Computed properties of BaZnAgSnGe (Imm2)

BaZnAgSnGe was modelled from BaAuAgGe2 (I-4m2) by replacing 50% of the Ge by Sn in an ordered pattern, then replacing Au by Zn.

How was it computed?
The DFT code relaxed the cell in PBEsol, with the DFT code's soft PAW datasets, plane waves to 420 eV, Gaussian smearing of 0.1 eV. A copy was also relaxed with the hybrid HSE06, the machine-learned potential PET-OMAD-S and r2SCAN.

Computing times, on virtual CPUs of a shared AMD EPYC server
Method | k-points | One run
PBEsol | 9×9×12 | 2.7 min on 1 CPU
r2SCAN | 9×9×12 | 2.4 min on 1 CPU
HSEsol | 7×7×10 | 73 s on 8 CPUs
HSE06 | 7×7×10 | 68 s on 8 CPUs
PET-OMAD-S | n/a | under 1 s on 1 CPU
One run is the wall time to compute the 5-atom cell from scratch, at fixed geometry with those k-points, plus any analysis of its bands, orbitals and charges, which differs between methods.

HSE06 tends to make a metal's bands too wide and its moments too large, so a GGA is often nearer to measurement. The density of states is a broadened average over interpolated bands, and can be 20% or more from the value at the Fermi level itself.

What does the calculation predict?
Property | Method and value
Formation energy (eV/atom) | PBEsol gives −0.415, HSE06 gives −0.402, PET-OMAD-S gives −0.401, r2SCAN gives −0.412
Volume per atom (Å³) | PBEsol gives 23.47, HSE06 gives 24.55, PET-OMAD-S gives 23.49, r2SCAN gives 24.37
Density of states at E_F (states/eV per atom) | PBEsol gives 0.31, HSE06 gives 0.26, r2SCAN gives 0.29
Highest phonon at Γ (cm⁻¹) | PBEsol gives 182, HSE06 gives 184, PET-OMAD-S gives 179, r2SCAN gives 176

It has no band gap in PBEsol, and the states at the Fermi level are mainly Sn p and Ge p. It has none in HSEsol or HSE06 either.

What is known of its stability?
At 0 K, PBEsol finds it unstable against strain, though r2SCAN finds no imaginary vibration at the zone centre.

Where are the atoms?
The crystal is orthorhombic (Imm2). Its primitive cell in POSCAR format:
BaZnAgSnGe
1.0
-2.2848 -2.2999 5.5838
-2.2848 -2.2999 -5.5838
4.5697 0 0
Sn Ge Ag Ba Zn
1 1 1 1 1
Direct
0.3811 0.6189 0
0.626 0.374 0
0.243 0.757 0.5
0.0057 0.9943 0
0.7443 0.2557 0.5